Crystal record: Lu2Co17B3 (R-3m)

The starting structure is that of Lu2Fe17C3 (R-3m), with Fe replaced by Co, and C replaced by B.

Method
VASP relaxed the atoms and the lattice in PBE, with PBE PAW potentials (B, Co, Lu_3), a 520 eV cutoff, Gaussian smearing of 0.1 eV and 4×4×4 k-points along the computed cell's own vectors. The spins are collinear and spin–orbit coupling is left out, so no moment has an orbital part. An atom's moment is the part within a sphere round it, so the atoms' moments needn't add up to the cell's. In a test, such moments on V to Ni lay typically 0.2 to 0.4 μB from measured ordered moments.

Computing times, on virtual CPUs of a shared Intel Xeon server
Method | k-points | Work | Runs | Total CPU time
PBE (VASP) | 4×4×4 | 1 cell of 22 atoms, relaxed | 2 | 46 min
A total includes any relaxation, mostly from another method's geometry, and further runs for band edges, spin states, other properties or references, whose cells and meshes can differ.

The PBE formation energy is against the pure elements, each relaxed by the same method, and has no fitted corrections. In a test on known compounds, such values lay typically 0.05 eV per atom from measured enthalpies, and over 0.18 in one case of ten. It doesn't show whether the crystal is stable against other compounds.

Structure
The crystal is trigonal (R-3m). Its 22-atom cell in JSON:
{"lattice_angstrom": [[4.264, 2.4618, 4.0839], [-4.264, 2.4618, 4.0839], [0.0, -4.9237, 4.0839]], "species": ["B", "B", "B", "Co", "Co", "Co", "Co", "Co", "Co", "Co", "Co", "Co", "Co", "Co", "Co", "Co", "Co", "Co", "Co", "Co", "Lu", "Lu"], "fractional": [[0.5, 0.0, 0.5], [0.0, 0.5, 0.5], [0.5, 0.5, 0.0], [0.0964, 0.0964, 0.0964], [0.9036, 0.9036, 0.9036], [0.277, 0.0, 0.723], [0.0, 0.723, 0.277], [0.723, 0.277, 0.0], [0.723, 0.0, 0.277], [0.0, 0.277, 0.723], [0.277, 0.723, 0.0], [0.6575, 0.6575, 0.148], [0.6575, 0.148, 0.6575], [0.148, 0.6575, 0.6575], [0.852, 0.3425, 0.3425], [0.3425, 0.852, 0.3425], [0.3425, 0.3425, 0.852], [0.0, 0.5, 0.0], [0.5, 0.0, 0.0], [0.0, 0.0, 0.5], [0.3446, 0.3446, 0.3446], [0.6554, 0.6554, 0.6554]]}

Spin moments in μB, in the same order of atoms:
PBE: −0.09 −0.09 −0.09 1.65 1.65 1.19 1.19 1.19 1.19 1.19 1.19 1.13 1.13 1.13 1.13 1.13 1.13 1.68 1.68 1.68 −0.20 −0.20

Results
Property | Method and value
Net spin moment of the 22-atom cell | PBE gives 21.11 μB
Formation energy | PBE gives −0.087 eV/atom
Volume | PBE gives 11.69 Å³ per atom

In PBE the state given has parallel spins, and no gap or one of under 0.1 eV. Its spins started with sizes of 2.5 μB on Co. The crystal was relaxed from a start with parallel spins. No other order was tried, so the true one is left open. The relaxation kept the symmetry of the atoms and their starting spins. Any distortions of under 0.02 Å were then averaged out.